Relaxed structures: Mn5SeTe4

In Mn5SeTe4, the spins of the Mn atoms were started parallel, alternating in sign from one plane of Mn to the next, or absent. Indices refer to the conventional cell of the ordered crystal (I-4m2). On the cubic axes of the simpler crystal in which Se and Te aren't told apart, (100) is of the type {110} and (110) is of the type {100}. The atoms, the lattice and the sizes of the moments relaxed in each state.

Mn5SeTe4 (I-4m2), spins ferromagnetic, relaxed in PBEsol:
{"group": "I-4m2", "cell": {"a": 4.349, "c": 30.692}, "sites": [["Mn", "2a", 0, 0, 0], ["Mn", "4e", 0, 0, 0.2079], ["Mn", "4e", 0, 0, 0.3962], ["Se", "2d", 0, 0.5, 0.75], ["Te", "4f", 0, 0.5, 0.1554], ["Te", "4f", 0, 0.5, 0.5518]]}

Mn5SeTe4 (I-4m2), spins ferromagnetic, relaxed in r2SCAN:
{"group": "I-4m2", "cell": {"a": 4.452, "c": 31.322}, "sites": [["Mn", "2a", 0, 0, 0], ["Mn", "4e", 0, 0, 0.2073], ["Mn", "4e", 0, 0, 0.3963], ["Se", "2d", 0, 0.5, 0.75], ["Te", "4f", 0, 0.5, 0.1554], ["Te", "4f", 0, 0.5, 0.5518]]}

Mn5SeTe4 (I-4m2), spins alternating (100) planes, relaxed in PBEsol:
{"group": "I-4m2", "cell": {"a": 4.326, "c": 29.423}, "sites": [["Mn", "2a", 0, 0, 0], ["Mn", "4e", 0, 0, 0.2092], ["Mn", "4e", 0, 0, 0.3959], ["Se", "2c", 0, 0.5, 0.25], ["Te", "4f", 0, 0.5, 0.0521], ["Te", "4f", 0, 0.5, 0.6561]]}

Mn5SeTe4 (I-4m2), spins alternating (100) planes, relaxed in r2SCAN:
{"group": "I-4m2", "cell": {"a": 4.425, "c": 30.629}, "sites": [["Mn", "2a", 0, 0, 0], ["Mn", "4e", 0, 0, 0.208], ["Mn", "4e", 0, 0, 0.3961], ["Se", "2c", 0, 0.5, 0.25], ["Te", "4f", 0, 0.5, 0.052], ["Te", "4f", 0, 0.5, 0.6557]]}

Mn5SeTe4 (started in I-4m2), spins alternating (110) planes, relaxed in PBEsol:
{"group": "F222", "cell": {"a": 5.903, "b": 6.13, "c": 30.454}, "sites": [["Mn", "4a", 0, 0, 0], ["Mn", "8g", 0, 0, 0.2085], ["Mn", "8g", 0, 0, 0.396], ["Se", "4d", 0.25, 0.25, 0.75], ["Te", "8h", 0.25, 0.25, 0.156], ["Te", "8h", 0.25, 0.25, 0.552]]}

Mn5SeTe4 (started in I-4m2), spins alternating (110) planes, relaxed in r2SCAN:
{"group": "F222", "cell": {"a": 6.155, "b": 6.258, "c": 31.148}, "sites": [["Mn", "4a", 0, 0, 0], ["Mn", "8g", 0, 0, 0.2076], ["Mn", "8g", 0, 0, 0.3962], ["Se", "4d", 0.25, 0.25, 0.75], ["Te", "8h", 0.25, 0.25, 0.1556], ["Te", "8h", 0.25, 0.25, 0.5519]]}

Mn5SeTe4 (I-4m2), no spin, relaxed in PBEsol:
{"group": "I-4m2", "cell": {"a": 3.777, "c": 30.06}, "sites": [["Mn", "2a", 0, 0, 0], ["Mn", "4e", 0, 0, 0.2095], ["Mn", "4e", 0, 0, 0.3963], ["Se", "2d", 0, 0.5, 0.75], ["Te", "4f", 0, 0.5, 0.1562], ["Te", "4f", 0, 0.5, 0.552]]}

Mn5SeTe4 (I-4m2), no spin, relaxed in r2SCAN (doubtful: it relaxed to a cell whose proportions differ from the given one's by over 8%):
{"group": "I-4m2", "cell": {"a": 3.98, "c": 28.389}, "sites": [["Mn", "2a", 0, 0, 0], ["Mn", "4e", 0, 0, 0.2092], ["Mn", "4e", 0, 0, 0.3954], ["Se", "2d", 0, 0.5, 0.75], ["Te", "4f", 0, 0.5, 0.1568], ["Te", "4f", 0, 0.5, 0.5522]]}
